La4Au3Zn (Pmm2)

The starting structure is a calculated one from the Alexandria database (agm003554424).

The geometry is from PBEsol (our DFT code, 420 eV cutoff) under symmetry constraints. Values from the hybrid HSE06 (our DFT code), the hybrid HSEsol+SOC (our DFT code) and the machine-learned potential SevenNet-0 follow a separate relaxation.

Computing times, on virtual CPUs of a shared Intel Xeon server
Method | k-points | One run
PBEsol (our DFT code) | 10×9×4 | 2.4 min on 2 CPUs
r2SCAN (our DFT code) | 10×9×4 | 1.8 min on 2 CPUs
HSEsol+SOC (our DFT code) | 8×7×3 | 9.8 min on 16 CPUs
HSE06 (our DFT code) | 8×7×3 | 3.6 min on 8 CPUs
SevenNet-0 | n/a | under 1 s on 1 CPU
One run is the wall time to compute the 8-atom cell from scratch, at fixed geometry with those k-points, plus any analysis of its bands, orbitals and charges, which differs between methods.

HSE06 tends to make a metal's bands too wide and its moments too large, so a GGA is often nearer to measurement. HSEsol+SOC tends to make a metal's bands too wide and its moments too large, so a GGA is often nearer to measurement. HSEsol is HSE06's screened hybrid on PBEsol in place of PBE. The density of states is a broadened average over interpolated bands, and can be 20% or more from the value at the Fermi level itself.

The crystal is orthorhombic, Pmm2 (No. 25), with a = 3.952 Å, b = 4.714 Å, c = 11.379 Å. Its sites are Zn 1d (1/2, 1/2, 0.0620); La 1a (0, 0, 0.9983), 1b (0, 1/2, 0.2769), 1c (1/2, 0, 0.5012), 1d (1/2, 1/2, 0.7761); Au 1a (0, 0, 0.7199), 1b (0, 1/2, 0.5525), 1c (1/2, 0, 0.2144).

Formation energy (eV/atom): PBEsol gives −0.642, HSE06 gives −0.698, SevenNet-0 gives −0.696
Volume per atom (Å³): PBEsol gives 26.49, HSE06 gives 28.00, HSEsol+SOC gives 26.90, SevenNet-0 gives 28.13
Bulk modulus (GPa): PBEsol gives 65, SevenNet-0 gives 56
Density of states at E_F (states/eV per atom): PBEsol gives 0.90, HSE06 gives 0.65, HSEsol+SOC gives 0.63
Shear modulus (GPa): PBEsol gives 13, SevenNet-0 gives 9
Debye temperature from elasticity (K): PBEsol gives 133, SevenNet-0 gives 111
Highest phonon at Γ (cm⁻¹): PBEsol gives 141, SevenNet-0 gives 115

It has no band gap in PBEsol. It has none in HSEsol+SOC or HSE06 either. VdW-DF2 in the program VASP disagrees on the volume per atom, giving 30.70 Å³.

At 0 K, PBEsol finds no imaginary vibration at the zone centre.